FeNi7 (C2/m)

This crystal was modelled from PtNi7 (C2/m; itself made from Ni by substitution) by replacing Pt by Fe.

How was it computed?
PBEsol: plane-wave DFT, gave the structure
PET-OMat-S: machine-learned potential, relaxed for itself

Computing times, on virtual CPUs of a shared Intel Xeon (Granite Rapids) server
Method | k-points | One run
PBEsol | 9×9×9 | 95 s on 8 CPUs
PET-OMat-S | n/a | under 1 s on 1 CPU
One run is the wall time to compute the 8-atom cell from scratch, at fixed geometry with those k-points, plus any analysis of its bands, orbitals and charges, which differs between methods.

The density of states is a broadened average over interpolated bands, and can be 20% or more from the value at the Fermi level itself. Bulk FeNi7 was computed with parallel spins. At its relaxed geometry under PBEsol, one antiparallel start ends about 45 meV per magnetic atom higher, and no other order was tried.

Where are the atoms?
The crystal is monoclinic (C2/m). Its primitive cell in extended XYZ format, in Å:
8
Lattice="4.2564 -2.4568 -0.0037 4.2564 2.4568 -0.0037 -1.4223 0 4.0123" pbc="T T T"
Ni 0 0 0
Ni 2.128 1.228 -0.002
Ni 3.545 1.234 2.002
Ni 2.128 -1.228 -0.002
Ni 1.42 0 2.011
Ni 3.545 -1.234 2.002
Ni 5.671 0 1.994
Fe 4.256 0 -0.004

What is known of its stability?
At 0 K, PET-OMat-S finds no imaginary vibration in a supercell of 64 atoms.

What does the calculation predict?
Property | Method and value
Formation energy (eV/atom) | PBEsol gives −0.032, PET-OMat-S gives −0.038
Spin moment per atom (μB) | PBEsol gives 0.87
Volume per atom (Å³) | PBEsol gives 10.49, PET-OMat-S gives 10.86
Bulk modulus (GPa) | PET-OMat-S gives 183
Density of states at E_F (states/eV per atom) | PBEsol gives 1.25

It has no band gap in PBEsol, and the states at the Fermi level are mainly Ni d.